Relaxed structures: MgPtPdAu

In MgPtPdAu, every Pt atom was replaced by Cu or Ag. Each began in the structure of MgPtPdAu, and the atoms and the lattice relaxed within its symmetry.

MgPtPdAu (Pmmm), relaxed in LDA (GPAW):
{"group": "Pmmm", "cell": {"a": 3.891, "b": 3.928, "c": 3.966}, "sites": [["Au", "1g", 0, 0.5, 0.5], ["Mg", "1a", 0, 0, 0], ["Pd", "1f", 0.5, 0.5, 0], ["Pt", "1d", 0.5, 0, 0.5]]}

MgPtPdAu (Pmmm), relaxed in r2SCAN+D3(BJ)-ATM (our DFT code):
{"group": "Pmmm", "cell": {"a": 3.905, "b": 3.994, "c": 4.012}, "sites": [["Au", "1g", 0, 0.5, 0.5], ["Mg", "1a", 0, 0, 0], ["Pd", "1f", 0.5, 0.5, 0], ["Pt", "1d", 0.5, 0, 0.5]]}

MgPtPdAu (Pmmm), relaxed in rMS-RPBEl (VASP):
{"group": "Pmmm", "cell": {"a": 3.915, "b": 3.956, "c": 4.041}, "sites": [["Au", "1g", 0, 0.5, 0.5], ["Mg", "1a", 0, 0, 0], ["Pd", "1f", 0.5, 0.5, 0], ["Pt", "1d", 0.5, 0, 0.5]]}

MgCuPdAu (Pmmm), relaxed in PBEsol (our DFT code):
{"group": "Pmmm", "cell": {"a": 3.716, "b": 3.923, "c": 4.02}, "sites": [["Au", "1d", 0.5, 0, 0.5], ["Cu", "1g", 0, 0.5, 0.5], ["Mg", "1a", 0, 0, 0], ["Pd", "1f", 0.5, 0.5, 0]]}

MgCuPdAu (Pmmm), relaxed in LDA (GPAW):
{"group": "Pmmm", "cell": {"a": 3.673, "b": 3.899, "c": 3.985}, "sites": [["Au", "1d", 0.5, 0, 0.5], ["Cu", "1g", 0, 0.5, 0.5], ["Mg", "1a", 0, 0, 0], ["Pd", "1f", 0.5, 0.5, 0]]}

MgCuPdAu (Pmmm), relaxed in rMS-RPBEl (VASP):
{"group": "Pmmm", "cell": {"a": 3.746, "b": 3.949, "c": 4.033}, "sites": [["Au", "1d", 0.5, 0, 0.5], ["Cu", "1g", 0, 0.5, 0.5], ["Mg", "1a", 0, 0, 0], ["Pd", "1f", 0.5, 0.5, 0]]}

MgCuPdAu (Pmmm), relaxed in HSE06 (our DFT code):
{"group": "Pmmm", "cell": {"a": 3.77, "b": 3.942, "c": 4.073}, "sites": [["Au", "1d", 0.5, 0, 0.5], ["Cu", "1g", 0, 0.5, 0.5], ["Mg", "1a", 0, 0, 0], ["Pd", "1f", 0.5, 0.5, 0]]}

MgAgPdAu (Pmmm), relaxed in PBEsol (our DFT code):
{"group": "Pmmm", "cell": {"a": 3.934, "b": 4.016, "c": 4.053}, "sites": [["Ag", "1g", 0, 0.5, 0.5], ["Au", "1d", 0.5, 0, 0.5], ["Mg", "1a", 0, 0, 0], ["Pd", "1f", 0.5, 0.5, 0]]}

MgAgPdAu (Pmmm), relaxed in LDA (GPAW):
{"group": "Pmmm", "cell": {"a": 3.889, "b": 3.988, "c": 4.011}, "sites": [["Ag", "1g", 0, 0.5, 0.5], ["Au", "1d", 0.5, 0, 0.5], ["Mg", "1a", 0, 0, 0], ["Pd", "1f", 0.5, 0.5, 0]]}

MgAgPdAu (Pmmm), relaxed in r2SCAN+D3(BJ)-ATM (our DFT code):
{"group": "Pmmm", "cell": {"a": 3.929, "b": 4.049, "c": 4.073}, "sites": [["Ag", "1g", 0, 0.5, 0.5], ["Au", "1d", 0.5, 0, 0.5], ["Mg", "1a", 0, 0, 0], ["Pd", "1f", 0.5, 0.5, 0]]}

MgAgPdAu (Pmmm), relaxed in rMS-RPBEl (VASP):
{"group": "Pmmm", "cell": {"a": 3.968, "b": 4.041, "c": 4.076}, "sites": [["Ag", "1g", 0, 0.5, 0.5], ["Au", "1d", 0.5, 0, 0.5], ["Mg", "1a", 0, 0, 0], ["Pd", "1f", 0.5, 0.5, 0]]}

MgAgPdAu (Pmmm), relaxed in HSE06 (our DFT code):
{"group": "Pmmm", "cell": {"a": 3.974, "b": 4.052, "c": 4.109}, "sites": [["Ag", "1g", 0, 0.5, 0.5], ["Au", "1d", 0.5, 0, 0.5], ["Mg", "1a", 0, 0, 0], ["Pd", "1f", 0.5, 0.5, 0]]}

MgCuPdAu (Pmmm), held on the lattice of MgPtPdAu, relaxed in r2SCAN (our DFT code):
{"group": "Pmmm", "cell": {"a": 3.917, "b": 4.005, "c": 4.023}, "sites": [["Au", "1g", 0, 0.5, 0.5], ["Cu", "1d", 0.5, 0, 0.5], ["Mg", "1a", 0, 0, 0], ["Pd", "1f", 0.5, 0.5, 0]]}

MgCuPdAu (Pmmm), held on the lattice of MgPtPdAu, relaxed in PBEsol (our DFT code):
{"group": "Pmmm", "cell": {"a": 3.898, "b": 3.962, "c": 4.013}, "sites": [["Au", "1g", 0, 0.5, 0.5], ["Cu", "1d", 0.5, 0, 0.5], ["Mg", "1a", 0, 0, 0], ["Pd", "1f", 0.5, 0.5, 0]]}

MgCuPdAu (Pmmm), held on the lattice of MgPtPdAu, relaxed in LDA (GPAW):
{"group": "Pmmm", "cell": {"a": 3.891, "b": 3.928, "c": 3.965}, "sites": [["Au", "1g", 0, 0.5, 0.5], ["Cu", "1d", 0.5, 0, 0.5], ["Mg", "1a", 0, 0, 0], ["Pd", "1f", 0.5, 0.5, 0]]}

MgCuPdAu (Pmmm), held on the lattice of MgPtPdAu, relaxed in rMS-RPBEl (VASP):
{"group": "Pmmm", "cell": {"a": 3.916, "b": 3.956, "c": 4.041}, "sites": [["Au", "1g", 0, 0.5, 0.5], ["Cu", "1d", 0.5, 0, 0.5], ["Mg", "1a", 0, 0, 0], ["Pd", "1f", 0.5, 0.5, 0]]}

MgCuPdAu (Pmmm), held on the lattice of MgPtPdAu, relaxed in HSE06 (our DFT code):
{"group": "Pmmm", "cell": {"a": 3.884, "b": 4.017, "c": 4.057}, "sites": [["Au", "1g", 0, 0.5, 0.5], ["Cu", "1d", 0.5, 0, 0.5], ["Mg", "1a", 0, 0, 0], ["Pd", "1f", 0.5, 0.5, 0]]}
